Au3Al2 (R-3m)

The starting structure is a calculated one from the Alexandria database (agm003193199).

Method
Our DFT code relaxed the cell in r2SCAN, with our DFT code's soft PAW datasets, plane waves to 500 eV, Gaussian smearing of 0.1 eV. A copy was also relaxed with PBEsol (our DFT code).

Computing times, on virtual CPUs of a shared AMD EPYC server
Method | k-points | One run
r2SCAN (our DFT code) | 15×15×15 | 2.1 min on 1 CPU
r2SCAN (VASP) | 15×15×15 | not given
PBEsol (our DFT code) | 15×15×15 | 65 s on 1 CPU
OFR2 (VASP) | 15×15×15 | not given
r2SCAN+D4 (our DFT code) | 15×15×15 | 1.8 min on 1 CPU
HSE06 (our DFT code) | 14×14×14 | 58 s on 16 CPUs
HISS (our DFT code) | 14×14×14 | 59 s on 16 CPUs
One run is the wall time to compute the 5-atom cell from scratch, at fixed geometry with those k-points, plus any analysis of its bands, orbitals and charges, which differs between methods.

The density of states is a broadened average over interpolated bands, and can be 20% or more from the value at the Fermi level itself.

Structure
{"space_group": "R-3m (No. 166, hexagonal axes)", "abc_angstrom": [3.096, 3.096, 30.716], "angles": [90, 90, 120], "sites": [["Al", "6c", 0, 0, 0.3989], ["Au", "3a", 0, 0, 0], ["Au", "6c", 0, 0, 0.2051]]}

Properties
Method | Formation energy (eV/atom) | Volume per atom (Å³) | Density of states at E_F (states/eV per atom) | Highest phonon at Γ (cm⁻¹)
r2SCAN | −0.257 | 16.99 | 0.30 | n/a
PBEsol | −0.280 | 16.61 | 0.32 | 315

It has no band gap in r2SCAN. It has none in HSE06 or HISS either. The machine-learned potential SevenNet-l3i5 has no result, as it relaxes the parent to another structure. The force field EAM has no result, as it relaxes the parent to another structure.